Relaxed structures: BaGa2

One point defect at a time was put into BaGa2: Ba vacancy; H interstitial. The perfect cell has 24 atoms. Its lattice was held, and the atoms relaxed.

BaGa2 (P6/mmm), relaxed in LDA (GPAW):
{"group": "P6/mmm", "cell": {"a": 4.339, "c": 4.973}, "sites": [["Ba", "1a", 0, 0, 0], ["Ga", "2d", "1/3", "2/3", 0.5]]}

A neutral Ba vacancy in BaGa2 (P6/mmm), 24-atom cell, relaxed in r2SCAN (our DFT code):
{"group": "P6/mmm", "cell": {"a": 8.822, "c": 10.275}, "sites": [["Ba", "1b", 0, 0, 0.5], ["Ba", "3f", 0, 0.5, 0], ["Ba", "3g", 0, 0.5, 0.5], ["Ga", "4h", "1/3", "2/3", 0.2504], ["Ga", "12o", 0.166, 0.332, 0.2502]]}

A neutral Ba vacancy in BaGa2 (P6/mmm), 24-atom cell, relaxed in PBEsol (our DFT code):
{"group": "P6/mmm", "cell": {"a": 8.749, "c": 10.058}, "sites": [["Ba", "1b", 0, 0, 0.5], ["Ba", "3f", 0, 0.5, 0], ["Ba", "3g", 0, 0.5, 0.5], ["Ga", "4h", "1/3", "2/3", 0.2493], ["Ga", "12o", 0.1661, 0.3322, 0.2503]]}

A neutral Ba vacancy in BaGa2 (P6/mmm), 24-atom cell, relaxed in r2SCAN+SOC (our DFT code):
{"group": "P6/mmm", "cell": {"a": 8.817, "c": 10.267}, "sites": [["Ba", "1b", 0, 0, 0.5], ["Ba", "3f", 0, 0.5, 0], ["Ba", "3g", 0, 0.5, 0.5], ["Ga", "4h", "1/3", "2/3", 0.2497], ["Ga", "12o", 0.1661, 0.3321, 0.2506]]}

A neutral H interstitial in BaGa2 (P6/mmm), 24-atom cell, relaxed in r2SCAN (our DFT code):
{"group": "P3m1", "cell": {"a": 8.822, "c": 10.275}, "sites": [["Ba", "1a", 0, 0, 0.0015], ["Ba", "1a", 0, 0, 0.4943], ["Ba", "3d", 0.5011, 0.0021, 0.5002], ["Ba", "3d", 0.5017, 0.0033, 0.9923], ["Ga", "1b", "1/3", "2/3", 0.2434], ["Ga", "1b", "1/3", "2/3", 0.7496], ["Ga", "1c", "2/3", "1/3", 0.2507], ["Ga", "1c", "2/3", "1/3", 0.7345], ["Ga", "3d", 0.1661, 0.3322, 0.7482], ["Ga", "3d", 0.1674, 0.3347, 0.2464], ["Ga", "3d", 0.3253, 0.1627, 0.7529], ["Ga", "3d", 0.3339, 0.1669, 0.2461], ["H", "1c", "2/3", "1/3", 0.5679]]}

A neutral H interstitial in BaGa2 (P6/mmm), 24-atom cell, relaxed in PBEsol (our DFT code):
{"group": "P3m1", "cell": {"a": 8.749, "c": 10.058}, "sites": [["Ba", "1a", 0, 0, 0.0011], ["Ba", "1a", 0, 0, 0.4953], ["Ba", "3d", 0.0001, 0.5001, 0.4999], ["Ba", "3d", 0.5028, 0.0056, 0.9932], ["Ga", "1b", "1/3", "2/3", 0.2371], ["Ga", "1b", "1/3", "2/3", 0.7555], ["Ga", "1c", "2/3", "1/3", 0.2585], ["Ga", "1c", "2/3", "1/3", 0.7312], ["Ga", "3d", 0.1664, 0.3327, 0.7489], ["Ga", "3d", 0.1673, 0.3346, 0.2467], ["Ga", "3d", 0.3272, 0.1636, 0.7522], ["Ga", "3d", 0.3336, 0.1668, 0.2469], ["H", "1c", "2/3", "1/3", 0.5578]]}

A neutral H interstitial in BaGa2 (P6/mmm), 24-atom cell, relaxed in LDA (GPAW):
{"group": "P3m1", "cell": {"a": 8.678, "c": 9.946}, "sites": [["Ba", "1a", 0, 0, 0.0016], ["Ba", "1a", 0, 0, 0.4952], ["Ba", "3d", 0.0007, 0.5003, 0.4991], ["Ba", "3d", 0.5025, 0.005, 0.9941], ["Ga", "1b", "1/3", "2/3", 0.2367], ["Ga", "1b", "1/3", "2/3", 0.7555], ["Ga", "1c", "2/3", "1/3", 0.2584], ["Ga", "1c", "2/3", "1/3", 0.7331], ["Ga", "3d", 0.1664, 0.3328, 0.748], ["Ga", "3d", 0.1673, 0.3346, 0.2477], ["Ga", "3d", 0.3276, 0.1638, 0.753], ["Ga", "3d", 0.3335, 0.1668, 0.2464], ["H", "1c", "2/3", "1/3", 0.5544]]}

A neutral H interstitial in BaGa2 (P6/mmm), 24-atom cell, relaxed in r2SCAN+SOC (our DFT code):
{"group": "P3m1", "cell": {"a": 8.817, "c": 10.267}, "sites": [["Ba", "1a", 0, 0, 0.0021], ["Ba", "1a", 0, 0, 0.494], ["Ba", "3d", 0.5012, 0.0023, 0.4996], ["Ba", "3d", 0.5015, 0.003, 0.9929], ["Ga", "1b", "1/3", "2/3", 0.2436], ["Ga", "1b", "1/3", "2/3", 0.7493], ["Ga", "1c", "2/3", "1/3", 0.2505], ["Ga", "1c", "2/3", "1/3", 0.7348], ["Ga", "3d", 0.1661, 0.3322, 0.7478], ["Ga", "3d", 0.1674, 0.3348, 0.2467], ["Ga", "3d", 0.3254, 0.1627, 0.7531], ["Ga", "3d", 0.3339, 0.1669, 0.2458], ["H", "1c", "2/3", "1/3", 0.5677]]}
